Relaxed structures: FeNbO4

In strained FeNbO4, one O atom in 16 (next to 2 Fe and 1 Nb) was replaced by N or Cl. All runs used one cell of 24 atoms, in which the atoms and the lattice normal to the strained plane relaxed.

FeNbO4 (Cmmm), under +2% of biaxial strain in the (001) plane ({001} on the underlying tetragonal axes), spin-polarized, not the ground state, relaxed in PBEsol (Quantum ESPRESSO):
{"group": "Cmmm", "cell": {"a": 6.659, "b": 6.833, "c": 2.994}, "sites": [["Fe", "2c", 0, 0.5, 0.5], ["Nb", "2a", 0, 0, 0], ["O", "4g", 0.1993, 0.5, 0], ["O", "4j", 0, 0.1917, 0.5]]}

N substituting for O (next to 2 Fe and 1 Nb) in FeNbO4 (Cmmm), under +2% of biaxial strain in the (001) plane ({001} on the underlying tetragonal axes), 1 in 16, spin-polarized, not the ground state, relaxed in PBEsol (Quantum ESPRESSO):
{"group": "Imm2", "cell": {"a": 6.833, "b": 11.835, "c": 6.659}, "sites": [["Fe", "4d", 0, 0.1268, 0.4958], ["Fe", "4d", 0, 0.381, 0.497], ["N", "2b", 0, 0.5, 0.3158], ["Nb", "2a", 0, 0, 0.9987], ["Nb", "2b", 0, 0.5, 0.0144], ["Nb", "4d", 0, 0.25, 0.9908], ["O", "2a", 0, 0, 0.3017], ["O", "2a", 0, 0, 0.7019], ["O", "2b", 0, 0.5, 0.6883], ["O", "4d", 0, 0.257, 0.6955], ["O", "4d", 0, 0.2616, 0.3066], ["O", "8e", 0.1891, 0.127, 0.0038], ["O", "8e", 0.1935, 0.3766, 0.9982]]}

Cl substituting for O (next to 2 Fe and 1 Nb) in FeNbO4 (Cmmm), under +2% of biaxial strain in the (001) plane ({001} on the underlying tetragonal axes), 1 in 16, spin-polarized, not the ground state, relaxed in PBEsol (Quantum ESPRESSO):
{"group": "Imm2", "cell": {"a": 6.833, "b": 12.176, "c": 6.659}, "sites": [["Cl", "2b", 0, 0.5, 0.2997], ["Fe", "4d", 0, 0.1187, 0.5022], ["Fe", "4d", 0, 0.3531, 0.5191], ["Nb", "2a", 0, 0, 0.0046], ["Nb", "2b", 0, 0.5, 0.9435], ["Nb", "4d", 0, 0.2501, 0.0096], ["O", "2a", 0, 0, 0.3016], ["O", "2a", 0, 0, 0.7085], ["O", "2b", 0, 0.5, 0.6708], ["O", "4d", 0, 0.2383, 0.709], ["O", "4d", 0, 0.2484, 0.3027], ["O", "8e", 0.1891, 0.3765, 0.9854], ["O", "8e", 0.1905, 0.1264, 0.011]]}
